Triclinic Cs3Mn2VO6 from first principles

The starting structure is that of RbMnO2 (P-1), with the Mn on one of its sites replaced by V, and Rb replaced by Cs.

Method
VASP relaxed the atoms and the lattice in PBE+U, with PBE PAW potentials (O, V_pv, Mn_pv, Cs_sv), a 520 eV cutoff, Gaussian smearing of 0.05 eV, U = 3.25 eV on V d, U = 3.9 eV on Mn d and 4×3×3 k-points along the computed cell's own vectors. r2SCAN was run once at that geometry, with no U, from the same starting spins. The spins are collinear and spin–orbit coupling is left out, so no moment has an orbital part. An atom's moment is the part within a sphere round it, so the atoms' moments needn't add up to the cell's. In a test, such moments on V to Ni lay typically 0.2 to 0.4 μB from measured ordered moments. In a test, a search of spin orders like the one below ended with antiparallel spins for three in four known antiferromagnets, and with parallel ones for seven in eight ferromagnets.

Computing times, on virtual CPUs of a shared Intel Xeon server
Method | k-points | Work | Runs | Total CPU time
PBE+U (VASP) | 4×3×3 | 1 cell of 24 atoms, relaxed | 11 | 31 h
r2SCAN (VASP) | 4×3×3 | 1 cell of 24 atoms, fixed geometry | 1 | 3.7 h
A total includes any relaxation, mostly from another method's geometry, and further runs for band edges, spin states, other properties or references, whose cells and meshes can differ.

The PBE+U formation energy is against the pure elements, each relaxed by the same method but with no U on V or Mn. It includes the fitted corrections of Wang et al. (2021) that the Materials Project uses: −0.687 eV for each O, −1.700 eV for each V and −1.668 eV for each Mn. In a test on known compounds, such values lay typically 0.05 eV per atom from measured enthalpies, and over 0.18 in one case of ten. It doesn't show whether the crystal is stable against other compounds.

Structure
The crystal is triclinic, P-1 (No. 2), with a = 6.980 Å, b = 8.495 Å, c = 8.747 Å, α = 77.7°, β = 84.2°, γ = 74.7°. These and the sites are of the conventional cell, and the computed one has 24 atoms.

Element | Site | Position | Spin moment in PBE+U (μB) | Spin moment in r2SCAN (μB)
O | 2i | 0.2519, 0.7916, 0.3748 | 0.00 | 0.03
O | 2i | 0.7716, 0.2347, 0.2860 | −0.03 | 0.02
O | 2i | 0.2229, 0.7591, 0.0484 | −0.01 | 0.02
O | 2i | 0.3875, 0.4017, 0.6042 | 0.03 | 0.07
O | 2i | 0.6047, 0.6099, 0.0481 | 0.04 | 0.08
O | 2i | 0.4030, 0.4060, 0.2769 | −0.04 | −0.01
V | 2i | 0.4052, 0.6552, 0.2251 | −1.81 | −1.70
Mn | 2i | 0.5916, 0.3341, 0.4474 | 3.80 | 3.61
Mn | 2i | 0.5980, 0.3335, 0.1099 | 3.82 | 3.64
Cs | 2i | 0.1671, 0.0981, 0.1029 | 0.00 | 0.00
Cs | 2i | 0.1822, 0.1175, 0.5521 | 0.00 | 0.01
Cs | 2i | 0.0228, 0.4837, 0.7775 | 0.00 | 0.00

Results
Net spin moment of the 24-atom cell: PBE+U gives 12.00 μB, r2SCAN gives 12.00 μB
Formation energy: PBE+U gives −1.964 eV/atom
Volume: PBE+U gives 20.34 Å³ per atom

In PBE+U the state given has antiparallel spins that don't cancel, and a gap at the computed k-points. Its spins started with sizes of 3 μB on V and 5 μB on Mn. The crystal was first relaxed from a start with parallel spins, and two other patterns of signs were then tried at that geometry. The lower lay 6 meV per atom of Mn or V below the first state, so it was relaxed in its turn and is the one given. The first had parallel spins, with a net moment of 20.00 μB for this cell. So small a difference leaves the true order open. The relaxation kept the symmetry of the atoms and their starting spins. Any distortions of under 0.02 Å were then averaged out.